Relaxed structures: ZrO2

In ZrO2, one O atom in 16 (3-fold site) was replaced by Si or Ge. All runs used one cell of 24 atoms, in which the atoms and the lattice relaxed.

ZrO2 (P21/c), relaxed in r2SCAN+D3(BJ):
{"group": "P2_1/c", "cell": {"a": 5.131, "b": 5.226, "c": 5.298, "beta": 99.24}, "sites": [["O", "4e", 0.0516, 0.242, 0.0204], ["O", "4e", 0.4277, 0.6604, 0.1612], ["Zr", "4e", 0.2234, 0.5416, 0.7902]]}

Si substituting for O (3-fold site) in ZrO2 (P21/c), 1 in 16, relaxed in HSE06:
24
Lattice="4.3245 0.1088 5.2285 -5.1763 5.2643 0.1053 -5.2382 -5.3245 -0.0626" pbc="T T T"
O -5.01 -1.299 0.089
O -4.965 3.995 0.117
O -3.138 -3.476 0.821
Zr -6.576 -2.37 1.071
O -3.254 2.097 1.082
Zr -6.559 2.837 1.159
Zr 0.925 0.213 1.469
Zr -4.174 0.275 1.45
O -7.665 -0.763 1.808
O -2.485 -0.78 1.752
O -0.681 1.411 2.394
O -5.836 1.333 2.511
O -0.262 -1.491 2.602
O -5.328 -1.404 2.681
O -3.508 0.908 3.5
Zr -6.692 -0.143 3.639
Zr -1.648 -0.11 3.677
Si 1.237 0.082 4.157
Zr -4.719 2.366 4.152
O 2.028 -1.46 4.347
Zr 0.508 2.535 4.294
O -2.955 -1.762 4.36
O -1.06 -3.93 4.991
O -1.262 1.516 5.131

Si substituting for O (3-fold site) in ZrO2 (P21/c), 1 in 16, relaxed in PBEsol:
24
Lattice="4.2946 0.0898 5.2091 -5.1523 5.2694 0.0954 -5.2003 -5.3165 -0.0446" pbc="T T T"
O -4.939 -1.307 0.083
O -4.926 3.993 0.099
O -3.127 -3.466 0.839
Zr -6.527 -2.367 1.075
O -3.233 2.102 1.077
Zr -6.519 2.847 1.149
Zr 0.909 0.21 1.462
Zr -4.163 0.289 1.458
O -2.455 -0.761 1.733
O -7.616 -0.74 1.791
O -0.673 1.428 2.414
O -5.828 1.351 2.521
O -0.229 -1.481 2.59
O -5.281 -1.392 2.662
O -3.498 0.899 3.499
Zr -6.663 -0.15 3.634
Zr -1.643 -0.126 3.671
Zr 0.434 -2.908 4.052
Si 1.206 0.053 4.17
Zr 0.491 2.504 4.246
O -2.921 -1.783 4.329
O 2.025 -1.491 4.327
O -1.097 -3.943 5.013
O -1.27 1.483 5.128

Si substituting for O (3-fold site) in ZrO2 (P21/c), 1 in 16, relaxed in r2SCAN:
24
Lattice="4.3419 0.1014 5.2439 -5.1926 5.2811 0.0941 -5.2546 -5.3413 -0.0587" pbc="T T T"
O -5.024 -1.307 0.081
O -4.974 4.006 0.105
O -3.152 -3.476 0.838
Zr -6.596 -2.391 1.071
O -3.273 2.104 1.088
Zr -6.576 2.846 1.154
Zr -4.191 0.271 1.448
Zr 0.935 0.212 1.473
O -7.676 -0.758 1.791
O -2.49 -0.78 1.75
O -0.691 1.412 2.41
O -5.857 1.344 2.514
O -0.253 -1.486 2.612
O -5.331 -1.415 2.674
O -3.529 0.895 3.519
Zr -6.701 -0.145 3.643
Zr -1.663 -0.118 3.692
Zr 0.455 -2.905 4.064
Si 1.269 0.079 4.174
Zr 0.506 2.531 4.287
O -2.959 -1.789 4.357
O 2.042 -1.477 4.351
O -1.07 -3.943 5.02
O -1.271 1.505 5.141

Si substituting for O (3-fold site) in ZrO2 (P21/c), 1 in 16, relaxed in r2SCAN+D3(BJ):
24
Lattice="4.3308 0.0937 5.2252 -5.1747 5.2679 0.0824 -5.2355 -5.327 -0.0556" pbc="T T T"
O -5 -1.309 0.073
O -4.951 3.994 0.09
O -3.147 -3.457 0.847
Zr -6.573 -2.394 1.061
O -3.268 2.104 1.085
Zr -6.551 2.84 1.14
Zr -4.18 0.269 1.439
Zr 0.933 0.209 1.468
O -2.473 -0.771 1.736
O -7.638 -0.746 1.766
O -0.691 1.41 2.409
O -5.839 1.347 2.502
O -0.241 -1.476 2.601
O -5.304 -1.416 2.651
O -3.524 0.878 3.511
Zr -6.672 -0.149 3.623
Zr -1.661 -0.125 3.678
Zr 0.451 -2.897 4.055
Si 1.274 0.071 4.167
O -2.939 -1.803 4.324
O 2.045 -1.485 4.327
Zr 0.506 2.509 4.254
O -1.069 -3.939 5.014
O -1.268 1.486 5.12

Ge substituting for O (3-fold site) in ZrO2 (P21/c), 1 in 16, relaxed in HSE06:
24
Lattice="4.3268 0.0969 5.2187 -5.2103 5.3 0.1195 -5.2378 -5.3259 -0.0537" pbc="T T T"
O -5.065 -1.285 0.12
O -4.976 4.034 0.134
O -3.143 -3.477 0.834
Zr -6.599 -2.364 1.09
O -3.276 2.11 1.099
Zr -6.602 2.865 1.169
Zr 0.935 0.212 1.453
Zr -4.199 0.284 1.462
O -2.508 -0.778 1.762
O -7.687 -0.738 1.803
O -0.667 1.424 2.413
O -5.856 1.348 2.518
O -0.289 -1.505 2.596
O -5.356 -1.382 2.701
O -3.533 0.908 3.514
Zr -6.722 -0.119 3.649
Zr -1.665 -0.115 3.681
Ge 1.239 0.151 4.14
Zr -4.729 2.398 4.149
Zr 0.452 2.61 4.31
O -2.988 -1.767 4.364
O -3.11 3.752 4.45
O -1.048 -3.939 4.983
O -1.274 1.526 5.139

Ge substituting for O (3-fold site) in ZrO2 (P21/c), 1 in 16, relaxed in PBEsol:
24
Lattice="4.3038 0.069 5.1939 -5.1915 5.2931 0.0983 -5.2091 -5.3095 -0.0262" pbc="T T T"
O -5.01 -1.299 0.11
O -4.941 4.023 0.106
O -3.135 -3.454 0.865
Zr -6.57 -2.369 1.091
O -3.274 2.109 1.089
Zr -6.564 2.87 1.153
Zr 0.922 0.214 1.446
Zr -4.195 0.286 1.466
O -2.486 -0.773 1.75
O -7.645 -0.713 1.784
O -0.678 1.422 2.422
O -5.852 1.369 2.521
O -0.245 -1.473 2.587
O -5.316 -1.385 2.672
O -3.539 0.879 3.513
Zr -6.689 -0.133 3.638
Zr -1.672 -0.14 3.678
Zr 0.459 -2.9 4.04
Ge 1.251 0.126 4.17
Zr 0.428 2.555 4.24
O -2.965 -1.802 4.327
O -3.08 3.694 4.39
O -1.078 -3.949 5.01
O -1.289 1.473 5.124

Ge substituting for O (3-fold site) in ZrO2 (P21/c), 1 in 16, relaxed in r2SCAN:
24
Lattice="4.3504 0.0774 5.2237 -5.2336 5.3093 0.0954 -5.2586 -5.3327 -0.0403" pbc="T T T"
O -5.085 -1.295 0.099
O -4.989 4.039 0.107
O -3.158 -3.465 0.867
Zr -6.635 -2.39 1.082
O -3.31 2.116 1.099
Zr -6.623 2.873 1.154
Zr 0.948 0.212 1.459
Zr -4.22 0.273 1.454
O -2.518 -0.787 1.764
O -7.702 -0.726 1.776
O -0.693 1.414 2.423
O -5.881 1.366 2.513
O -0.266 -1.479 2.604
O -5.363 -1.402 2.678
O -3.569 0.877 3.529
Zr -6.726 -0.123 3.644
Zr -1.696 -0.131 3.69
Zr -4.754 2.41 4.144
Ge 1.309 0.147 4.177
O -2.998 -1.815 4.345
Zr 0.438 2.581 4.272
O -3.107 3.721 4.411
O -1.048 -3.951 5.017
O -1.287 1.494 5.133

Ge substituting for O (3-fold site) in ZrO2 (P21/c), 1 in 16, relaxed in r2SCAN+D3(BJ):
24
Lattice="4.3428 0.0676 5.2037 -5.2194 5.2936 0.0811 -5.2436 -5.3161 -0.0353" pbc="T T T"
O -5.066 -1.297 0.088
O -4.97 4.025 0.09
O -3.155 -3.442 0.88
Zr -6.617 -2.396 1.071
O -3.31 2.114 1.096
Zr -6.601 2.866 1.138
Zr -4.214 0.269 1.444
Zr 0.95 0.21 1.454
O -7.668 -0.715 1.749
O -2.505 -0.781 1.75
O -0.697 1.406 2.421
O -5.866 1.37 2.499
O -0.253 -1.463 2.594
O -5.339 -1.406 2.651
O -3.572 0.855 3.522
Zr -6.698 -0.127 3.621
Zr -1.701 -0.139 3.676
Zr 0.475 -2.886 4.04
Ge 1.326 0.14 4.174
Zr 0.437 2.555 4.233
O -2.981 -1.833 4.311
O -3.086 3.692 4.369
O -1.045 -3.946 5.013
O -1.285 1.471 5.109
